KAlSe2 (I4/mcm)

KAlSe2 was derived from NaAlSe2 (I4/mcm) by replacing Na by K.

We optimised the atoms and lattice with plane-wave PBEsol in VASP, keeping the symmetry. We then ran the hybrid HSE06 (VASP) on the result. For comparison we relaxed it with the machine-learned potential PET-MAD-S 1.6 and r2SCAN (GPAW).

Computing times, on virtual CPUs of a shared Intel Xeon server
Method | k-points | One run
PBEsol (VASP) | 7×7×7 | not given
r2SCAN (GPAW) | 7×7×7 | 3.6 min on 6 CPUs
HSE06 (VASP) | 6×6×6 | not given
DD-r2SCANH (VASP) | 4×4×4 | not given
PET-MAD-S 1.6 | n/a | under 1 s on 1 CPU
One run is the wall time to compute the 8-atom cell from scratch, at fixed geometry with those k-points, plus any analysis of its bands, orbitals and charges, which differs between methods. HSE06 (VASP) takes its exact exchange from every second k-point along each axis. One run of DD-r2SCANH (VASP) leaves out the run for its permittivity.

Property | PBEsol | HSE06 | PET-MAD-S 1.6 | r2SCAN
Band gap (eV) | 2.85 | 4.00 | n/a | 3.64
Formation energy (eV/atom) | −1.101 | n/a | −1.336 | −1.322
Volume per atom (Å³) | 25.41 | n/a | 26.16 | 26.09
Bulk modulus (GPa) | 27 | n/a | 28 | 28
Harmonic-mean electron mass (m_e) | n/a | n/a | n/a | 0.243
Shear modulus (GPa) | 17 | n/a | 19 | 19
Debye temperature from elasticity (K) | 243 | n/a | 258 | 255
Highest TO phonon at Γ (cm⁻¹) | 398 | n/a | 417 | 409

In PBEsol the gap is nearly direct; the valence edge is mainly Se p; the conduction edge is mainly Se s and Al s.

At 0 K, PBEsol finds no imaginary vibration at the zone centre.

The crystal is tetragonal, I4/mcm (No. 140), with a = 7.966 Å, c = 6.406 Å. Its sites are K 4a (0, 0, 1/4); Al 4b (0, 1/2, 1/4); Se 8h (0.161, 0.339, 0). Al has 4 Se at 2.42 Å.